Crystal record: SrPbTi2O6 (Pmn21)

This crystal was modelled from SrPbRu2O6 (Pmn21; itself made from SrRuO3 by substitution) by replacing Ru by Ti.

Method
The DFT code relaxed the cell in PBE, with the DFT code's soft PAW datasets, plane waves to 420 eV, Gaussian smearing of 0.1 eV. That geometry also served for the hybrid HSE06. A copy was also relaxed with the machine-learned potential SevenNet-l3i5 and r2SCAN.

Computing times, on virtual CPUs of a shared Intel Xeon (Granite Rapids) server
Method | k-points | One run
PBE | 4×5×5 | 96 s on 1 CPU
r2SCAN | 4×5×5 | 2.6 min on 1 CPU
HSE06 | 2×3×3 | 8.8 min on 1 CPU
SevenNet-l3i5 | n/a | 1 s on 1 CPU
One run is the wall time to compute the 20-atom cell from scratch, at fixed geometry with those k-points, plus any analysis of its bands, orbitals and charges, which differs between methods.

The relaxed crystal lies within 0.1 Å of the higher symmetry Imm2. In a test of crystals so near a higher symmetry, about one in twenty had stopped over 1 meV per atom short of its minimum. Spin-orbit coupling is left out of the properties listed below, though the crystal holds Pb.

Structure
data_SrPbTi2O6
_symmetry_space_group_name_H-M 'Pmn21'
_symmetry_Int_Tables_number 31
_cell_length_a 7.893
_cell_length_b 5.585
_cell_length_c 5.594
_cell_angle_alpha 90
_cell_angle_beta 90
_cell_angle_gamma 90
loop_
_atom_site_label
_atom_site_fract_x
_atom_site_fract_y
_atom_site_fract_z
O1 0.2632 0.4989 0.2504
O2 0.2367 0.0018 0.7476
O3 0 0.7498 0.4744
O4 0 0.2499 0.0266
Sr1 0 0.2508 0.5009
Ti1 0.2499 0.2499 0.0012
Pb1 0 0.7504 0.9997

Ti has 6 O at 1.97 to 1.99 Å.

Stability
At 0 K, SevenNet-l3i5 finds it unstable, with imaginary vibration at the zone centre (down to 33i cm⁻¹).

Properties
Property | Method and value
Band gap (eV) | PBE gives 1.96, HSE06 gives 3.14, r2SCAN gives 2.57
Formation energy (eV/atom) | PBE gives −2.707, SevenNet-l3i5 gives −2.724, r2SCAN gives −2.995
Volume per atom (Å³) | PBE gives 12.33, SevenNet-l3i5 gives 12.67, r2SCAN gives 12.25

In PBE the gap is direct; the valence edge is mainly O p; the conduction edge is mainly Ti d.